LuGaSn2 (P4/nmm)

This crystal was modelled from LuZnSn2 (P4/nmm) by replacing Zn by Ga.

Our DFT code relaxed the cell in r2SCAN, with our DFT code's soft PAW datasets, plane waves to 500 eV, Gaussian smearing of 0.1 eV. A copy was also relaxed with the hybrid HSE06 (our DFT code), PBEsol (our DFT code) and the machine-learned potential PET-OMAD-S.

Computing times, on virtual CPUs of a shared AMD EPYC server
Method | k-points | One run
r2SCAN (our DFT code) | 8×8×4 | 66 s on 1 CPU
PBEsol (our DFT code) | 8×8×4 | 38 s on 1 CPU
MS-PBEl (VASP) | 8×8×4 | not given
r2SCAN+D3(BJ) (VASP) | 8×8×4 | not given
HISS (our DFT code) | 7×7×3 | 51 s on 4 CPUs
HSE06 (our DFT code) | 7×7×3 | 48 s on 4 CPUs
PET-OMAD-S | n/a | under 1 s on 1 CPU
One run is the wall time to compute the 8-atom cell from scratch, at fixed geometry with those k-points, plus any analysis of its bands, orbitals and charges, which differs between methods.

r2SCAN: This metal's shear constants change too much with the k-mesh or smearing to give. HSE06 tends to make a metal's bands too wide and its moments too large, so a GGA is often nearer to measurement. The density of states is a broadened average over interpolated bands, and can be 20% or more from the value at the Fermi level itself.

The crystal is tetragonal, P4/nmm (No. 129, origin choice 1), with a = 4.389 Å, c = 9.478 Å. Its sites are Ga 2a (0, 0, 0); Sn 2b (0, 0, 1/2), 2c (0, 1/2, 0.206); Lu 2c (1/2, 0, 0.249).

Property | r2SCAN | HSE06 | PBEsol | PET-OMAD-S
Formation energy (eV/atom) | −0.323 | −0.354 | −0.406 | −0.442
Volume per atom (Å³) | 22.82 | 23.07 | 22.23 | 22.44
Bulk modulus (GPa) | 66 | 64 | 68 | 64
Density of states at E_F (states/eV per atom) | 0.36 | 0.32 | 0.41 | n/a
Shear modulus (GPa) | n/a | n/a | 24 | 21
Debye temperature from elasticity (K) | n/a | n/a | 196 | 183
Highest phonon at Γ (cm⁻¹) | n/a | 160 | 161 | 159

It has no band gap in r2SCAN, and the states at the Fermi level are mainly Sn p and Lu d. It has none in HISS or HSE06 either.

At 0 K, PBEsol finds no imaginary vibration at the zone centre, though PET-OMAD-S finds a vibration that is very soft or unstable.